Trigonal Mn2Ga3 from first principles

The starting structure is a calculated one from the Alexandria database (agm002221775).

How was it computed?
We optimised the atoms and lattice with plane-wave PBEsol in VASP, keeping the symmetry. We then ran v2-sregTM (VASP) on the result. For comparison we relaxed it with the machine-learned potential PET-OMat-S.

Computing times, on virtual CPUs of a shared AMD EPYC server
Method | k-points | One run
PBEsol (VASP) | 11×11×8 | not given
v2-sregTM (VASP) | 11×11×8 | not given
MS2 (GPAW) | 11×11×8 | 5.7 min on 8 CPUs
PET-OMat-S | n/a | under 1 s on 1 CPU
PBEsol+DMFT (w2dynamics) | 14×14×10 | not given
One run is the wall time to compute the 5-atom cell from scratch, at fixed geometry with those k-points, plus any analysis of its bands, orbitals and charges, which differs between methods. DMFT's k-points and times are for primitive cells, which can have fewer atoms, and one run covers its bands and all the iterations of its loop.

The formation energy's elemental references include antiferromagnetic fcc Mn. The anisotropy is the energy with the spins across an axis, as a mean over such directions, less that with them along it. Here that axis is the crystal's main axis of symmetry. It is the spin-orbit part alone, with no dipolar or shape energy, for a perfectly ordered crystal at 0 K, from the magnetic force theorem on a finer k-mesh than the one listed (in the first method, 18×18×13). In tests on 17 metals, PBEsol gave the measured sign for 16, but came within a factor of two for only 10. v2-sregTM is a simplified and regularised form of Tao and Mo's meta-GGA. Bulk Mn2Ga3 was computed with parallel spins. At its relaxed geometry under PBEsol, the lower of two antiparallel starts ends about 40 meV per magnetic atom higher, and no other order was tried.

What does the calculation predict?
Method | Formation energy (eV/atom) | Spin moment per atom (μB) | Volume per atom (Å³) | Magnetocrystalline anisotropy (positive for an easy axis), in meV/atom
PBEsol | −0.099 | 0.65 | 14.29 | 0.024
PET-OMat-S | −0.109 | n/a | 15.55 | n/a
v2-sregTM | n/a | 0.73 | n/a | n/a

It has no band gap in PBEsol, and the states at the Fermi level are mainly Mn d. Dynamical mean-field theory (PBEsol+DMFT in w2dynamics; U = 6 eV and J = 0.76 eV on Mn d) describes the paramagnet at 600 K. Such results depend on U and J. The paramagnet is a bad metal, in which d electrons of Mn scatter too strongly to form quasiparticles, so it has no mass enhancement. It has unscreened d moments of up to 1.8 μB.

What is known of its stability?
At 0 K, PBEsol in the program GPAW finds no imaginary vibration at the zone centre.

Where are the atoms?
The crystal is trigonal (P-3m1). Its primitive cell in extended XYZ format, in Å:
5
Lattice="2.0462 3.544 0 -4.0923 0 0 0 0 4.9272" pbc="T T T"
Mn -2.046 1.181 0.565
Mn 0 2.363 4.362
Ga 0 0 0
Ga -2.046 1.181 3.056
Ga 0 2.363 1.871